Relaxed structures: ScTi5W2Zn4

In ScTi5W2Zn4, every Sc atom was replaced by Zr or Hf. Each began in the structure of ScTi5W2Zn4, and the atoms and the lattice relaxed within its symmetry.

ScTi5W2Zn4 (I4/mmm), spin-polarized, relaxed in r2SCAN+D3(BJ):
{"group": "I4/mmm", "cell": {"a": 4.513, "c": 18.686}, "sites": [["Sc", "2a", 0, 0, 0], ["Ti", "2b", 0, 0, 0.5], ["Ti", "4e", 0, 0, 0.1723], ["Ti", "4e", 0, 0, 0.3307], ["W", "4d", 0, 0.5, 0.25], ["Zn", "8g", 0, 0.5, 0.0894]]}

ZrTi5W2Zn4 (I4/mmm), relaxed in PBEsol:
{"group": "I4/mmm", "cell": {"a": 4.503, "c": 18.65}, "sites": [["Ti", "2b", 0, 0, 0.5], ["Ti", "4e", 0, 0, 0.1722], ["Ti", "4e", 0, 0, 0.3299], ["W", "4d", 0, 0.5, 0.25], ["Zn", "8g", 0, 0.5, 0.0893], ["Zr", "2a", 0, 0, 0]]}

ZrTi5W2Zn4 (I4/mmm), relaxed in r2SCAN+D3(BJ):
{"group": "I4/mmm", "cell": {"a": 4.502, "c": 18.743}, "sites": [["Ti", "2b", 0, 0, 0.5], ["Ti", "4e", 0, 0, 0.1719], ["Ti", "4e", 0, 0, 0.3303], ["W", "4d", 0, 0.5, 0.25], ["Zn", "8g", 0, 0.5, 0.0894], ["Zr", "2a", 0, 0, 0]]}

ZrTi5W2Zn4 (I4/mmm), relaxed in HSE06:
{"group": "I4/mmm", "cell": {"a": 4.518, "c": 19.136}, "sites": [["Ti", "2b", 0, 0, 0.5], ["Ti", "4e", 0, 0, 0.1733], ["Ti", "4e", 0, 0, 0.3282], ["W", "4d", 0, 0.5, 0.25], ["Zn", "8g", 0, 0.5, 0.0898], ["Zr", "2a", 0, 0, 0]]}

HfTi5W2Zn4 (I4/mmm), relaxed in PBEsol:
{"group": "I4/mmm", "cell": {"a": 4.501, "c": 18.562}, "sites": [["Hf", "2a", 0, 0, 0], ["Ti", "2b", 0, 0, 0.5], ["Ti", "4e", 0, 0, 0.1716], ["Ti", "4e", 0, 0, 0.3298], ["W", "4d", 0, 0.5, 0.25], ["Zn", "8g", 0, 0.5, 0.0882]]}

HfTi5W2Zn4 (I4/mmm), relaxed in r2SCAN+D3(BJ):
{"group": "I4/mmm", "cell": {"a": 4.499, "c": 18.651}, "sites": [["Hf", "2a", 0, 0, 0], ["Ti", "2b", 0, 0, 0.5], ["Ti", "4e", 0, 0, 0.1712], ["Ti", "4e", 0, 0, 0.3302], ["W", "4d", 0, 0.5, 0.25], ["Zn", "8g", 0, 0.5, 0.0882]]}

HfTi5W2Zn4 (I4/mmm), relaxed in HSE06:
{"group": "I4/mmm", "cell": {"a": 4.516, "c": 19.061}, "sites": [["Hf", "2a", 0, 0, 0], ["Ti", "2b", 0, 0, 0.5], ["Ti", "4e", 0, 0, 0.1727], ["Ti", "4e", 0, 0, 0.3281], ["W", "4d", 0, 0.5, 0.25], ["Zn", "8g", 0, 0.5, 0.0889]]}

HfTi5W2Zn4 (I4/mmm), relaxed in HSEsol:
{"group": "I4/mmm", "cell": {"a": 4.482, "c": 18.806}, "sites": [["Hf", "2a", 0, 0, 0], ["Ti", "2b", 0, 0, 0.5], ["Ti", "4e", 0, 0, 0.1723], ["Ti", "4e", 0, 0, 0.3288], ["W", "4d", 0, 0.5, 0.25], ["Zn", "8g", 0, 0.5, 0.0887]]}
